Relaxed structures: As2Te3

In As2Te3, one As atom in 12 (6-fold site) was replaced by Sc or Ta. All runs used one cell of 30 atoms, in which the atoms and the lattice relaxed.

Sc substituting for As (6-fold site) in As2Te3 (C2/m), 1 in 12, relaxed in r2SCAN+D3(BJ):
30
Lattice="7.305 -6.0404 -0.0019 -7.305 -6.0404 0.0019 0.8932 0 -9.9919" pbc="T T T"
Te 6.282 -6.04 -9.669
Te -0.982 -8.099 -9.641
Te -0.982 -3.982 -9.641
As -3.515 -8.029 -8.585
As 3.756 -6.04 -8.611
As -3.515 -4.052 -8.585
Te 1.114 -6.04 -7.171
Te 1.15 -10.079 -7.102
Te 1.15 -2.002 -7.102
Te 4.643 -8.048 -6.587
Te -2.626 -6.04 -6.631
Te 4.643 -4.033 -6.587
As 2.184 -8.03 -5.646
As -5.059 -6.04 -5.607
As 2.184 -4.051 -5.646
As -1.365 -8.108 -4.41
As 5.938 -6.04 -4.384
As -1.365 -3.973 -4.41
Te -3.769 -8.065 -3.347
Te 3.535 -6.04 -3.324
Te -3.769 -4.016 -3.347
Te -0.261 -10.077 -2.873
Te -0.249 -6.04 -2.932
Te -0.261 -2.004 -2.873
Sc -2.79 -6.04 -1.479
As 4.458 -8.03 -1.396
As 4.458 -4.051 -1.396
Te 1.913 -8.056 -0.318
Te -5.418 -6.04 -0.261
Te 1.913 -4.025 -0.318

Sc substituting for As (6-fold site) in As2Te3 (C2/m), 1 in 12, relaxed in rVV10:
30
Lattice="7.2895 -6.2046 -0.1035 -7.2895 -6.2046 0.1035 1.0302 0 -10.1926" pbc="T T T"
Te 6.447 -6.205 -9.903
Te -0.808 -8.295 -9.802
Te -0.808 -4.114 -9.802
As 3.853 -6.205 -8.84
As -3.407 -8.246 -8.72
As -3.407 -4.163 -8.72
Te 1.18 -10.352 -7.293
Te 1.148 -6.205 -7.341
Te 1.18 -2.057 -7.293
Te 4.759 -8.272 -6.752
Te 4.759 -4.137 -6.752
Te -2.506 -6.205 -6.682
As 2.233 -8.252 -5.78
As 2.233 -4.158 -5.78
As -5.014 -6.205 -5.65
As 6.021 -6.205 -4.553
As -1.275 -8.318 -4.456
As -1.275 -4.091 -4.456
Te 3.55 -6.205 -3.475
Te -3.743 -8.273 -3.367
Te -3.743 -4.136 -3.367
Te -0.157 -10.352 -2.882
Te -0.164 -6.205 -2.908
Te -0.157 -2.058 -2.882
As 4.497 -8.256 -1.478
Sc -2.757 -6.205 -1.47
As 4.497 -4.153 -1.478
Te 1.875 -8.274 -0.381
Te 1.875 -4.135 -0.381
Te -5.429 -6.205 -0.246

Ta substituting for As (6-fold site) in As2Te3 (C2/m), 1 in 12, spin-polarized, relaxed in r2SCAN+D3(BJ):
30
Lattice="7.2408 -6.1175 -0.0004 -7.2408 -6.1175 0.0004 0.8849 0 -9.8978" pbc="T T T"
Te -1.008 -8.119 -9.637
Te 6.227 -6.117 -9.57
Te -1.008 -4.116 -9.637
As 3.696 -6.117 -8.527
As -3.532 -8.161 -8.448
As -3.532 -4.074 -8.448
Te 1.128 -10.2 -7.061
Te 1.068 -6.117 -7.093
Te 1.128 -2.035 -7.061
Te -2.64 -6.117 -6.563
Te 4.579 -8.159 -6.539
Te 4.579 -4.076 -6.539
As 2.107 -8.118 -5.617
As -5.08 -6.117 -5.585
As 2.107 -4.117 -5.617
As -1.234 -8.27 -4.358
As -1.234 -3.965 -4.358
As 5.942 -6.117 -4.308
Te -3.637 -8.105 -3.267
Te 3.507 -6.117 -3.302
Te -3.637 -4.13 -3.267
Te -0.303 -6.117 -2.854
Te -0.213 -10.236 -2.834
Te -0.213 -1.999 -2.834
Ta -2.751 -6.117 -1.453
As 4.392 -8.109 -1.384
As 4.392 -4.126 -1.384
Te 1.861 -8.157 -0.305
Te -5.281 -6.117 -0.311
Te 1.861 -4.078 -0.305

Ta substituting for As (6-fold site) in As2Te3 (C2/m), 1 in 12, spin-polarized, relaxed in rVV10 (doubtful):
30
Lattice="7.1994 -6.2725 -0.1596 -7.1994 -6.2725 0.1596 1.0974 0 -10.1257" pbc="T T T"
Te 6.466 -6.272 -9.901
Te -0.719 -8.288 -9.801
Te -0.719 -4.257 -9.801
As 3.858 -6.272 -8.84
As -3.361 -8.4 -8.561
As -3.361 -4.145 -8.561
Te 1.218 -10.449 -7.267
Te 1.15 -6.272 -7.287
Te 1.218 -2.096 -7.267
Te 4.744 -8.391 -6.729
Te 4.744 -4.154 -6.729
Te -2.432 -6.272 -6.581
As 2.176 -8.321 -5.756
As 2.176 -4.224 -5.756
As -4.939 -6.272 -5.563
As -1.135 -8.429 -4.468
As 6.02 -6.272 -4.537
As -1.135 -4.116 -4.468
Te 3.528 -6.272 -3.461
Te -3.598 -8.28 -3.27
Te -3.598 -4.265 -3.27
Te -0.088 -10.473 -2.865
Te -0.088 -2.072 -2.865
Te -0.227 -6.272 -2.809
As 4.461 -8.333 -1.527
As 4.461 -4.212 -1.527
Ta -2.717 -6.272 -1.376
Te 1.819 -8.361 -0.377
Te 1.819 -4.184 -0.377
Te -5.282 -6.272 -0.286
